Relaxed structures: VFeC

A uniaxial stress strained VFeC along [0001]. Positive strain is tensile. The atoms and the rest of the lattice relaxed, so that the only stress is the imposed one.

VFeC (P3m1), -0.8% uniaxial strain along [0001], spin-polarized, relaxed in PBEsol (Quantum ESPRESSO):
{"group": "P3m1", "cell": {"a": 2.862, "c": 4.133}, "sites": [["C", "1a", 0, 0, 0.9842], ["Fe", "1c", "2/3", "1/3", 0.7612], ["V", "1b", "1/3", "2/3", 0.2546]]}

VFeC (P3m1), +0.8% uniaxial strain along [0001], spin-polarized, relaxed in PBEsol (Quantum ESPRESSO):
{"group": "P3m1", "cell": {"a": 2.85, "c": 4.199}, "sites": [["C", "1a", 0, 0, 0.9853], ["Fe", "1c", "2/3", "1/3", 0.7608], ["V", "1b", "1/3", "2/3", 0.2539]]}

VFeC (P3m1), +1.6% uniaxial strain along [0001], spin-polarized, relaxed in PBEsol (Quantum ESPRESSO):
{"group": "P3m1", "cell": {"a": 2.844, "c": 4.233}, "sites": [["C", "1a", 0, 0, 0.9856], ["Fe", "1c", "2/3", "1/3", 0.7607], ["V", "1b", "1/3", "2/3", 0.2537]]}

VFeC (P3m1), +1.6% uniaxial strain along [0001], other dimensions held, spin-polarized, relaxed in PBEsol (Quantum ESPRESSO):
{"group": "P3m1", "cell": {"a": 2.856, "c": 4.233}, "sites": [["C", "1a", 0, 0, 0.9857], ["Fe", "1c", "2/3", "1/3", 0.7616], ["V", "1b", "1/3", "2/3", 0.2528]]}
